Computed properties of LaNi4Sn (Cmmm)

This crystal was derived from YNi4Si (Cmmm) by replacing Si by Sn, then replacing Y by La.

How was it computed?
Our DFT code relaxed the cell in PBEsol, with our DFT code's soft PAW datasets, plane waves to 420 eV, Gaussian smearing of 0.1 eV. A copy was also relaxed with the hybrid HSE12 (our DFT code), the machine-learned potential PET-OMat-S and r2SCAN (our DFT code).

Computing times, on virtual CPUs of a shared AMD EPYC server
Method | k-points | One run
PBEsol (our DFT code) | 9×9×10 | 75 s on 1 CPU
r2SCAN (our DFT code) | 9×9×10 | 72 s on 1 CPU
HSE12 (our DFT code) | 7×7×8 | 95 s on 16 CPUs
RPA@r2SCAN (VASP) | n/a | not given
PET-OMat-S | n/a | under 1 s on 1 CPU
One run is the wall time to compute the 6-atom cell from scratch, at fixed geometry with those k-points, plus any analysis of its bands, orbitals and charges, which differs between methods. The RPA's time for a cell covers about twenty starts of its program, on the primitive cell and several k-meshes, which count as one run.

The properties listed below are for a state with no moment on Ni. HSE12 tends to make a metal's bands too wide and its moments too large, so a GGA is often nearer to measurement. HSE12 is a refit of the screened hybrid HSE06, with more exact exchange. The density of states is a broadened average over interpolated bands, and can be 20% or more from the value at the Fermi level itself.

Where are the atoms?
The crystal is orthorhombic (Cmmm). Its primitive cell in extended XYZ format, in Å:
6
Lattice="2.5722 -4.4147 0 2.5722 4.4147 0 0 0 4.0971" pbc="T T T"
Sn 2.572 0 2.049
Ni 1.286 2.207 2.049
Ni 1.286 -2.207 2.049
Ni 2.572 -1.659 0
Ni 2.572 1.659 0
La 0 0 0

What does the calculation predict?
Property | Method and value
Formation energy (eV/atom) | PBEsol gives −0.384, PET-OMat-S gives −0.372, r2SCAN gives −0.329
Volume per atom (Å³) | PBEsol gives 15.51, HSE12 gives 15.77, PET-OMat-S gives 16.06, r2SCAN gives 15.85
Bulk modulus (GPa) | PBEsol gives 138, PET-OMat-S gives 120
Density of states at E_F (states/eV per atom) | PBEsol gives 0.75, HSE12 gives 0.43, r2SCAN gives 0.73
Shear modulus (GPa) | PBEsol gives 56, PET-OMat-S gives 50
Debye temperature from elasticity (K) | PBEsol gives 337, PET-OMat-S gives 321

It has no band gap in PBEsol, and the states at the Fermi level are mainly Ni d. It has none in HSE12 either.

What is known of its stability?
At 0 K, PBEsol finds no imaginary vibration at the zone centre. The RPA's numerical error is about 5 meV per atom in a crystal with a clear gap and 15 in one without, or at times three times that, so it doesn't resolve smaller differences. Its formation energies count from magnetic elements whose own energies can be 0.1 to 0.2 eV per atom off. In RPA@r2SCAN (VASP), at the PBEsol geometry and so with some strain energy, this crystal's formation energy from the elements is −0.329 eV/atom.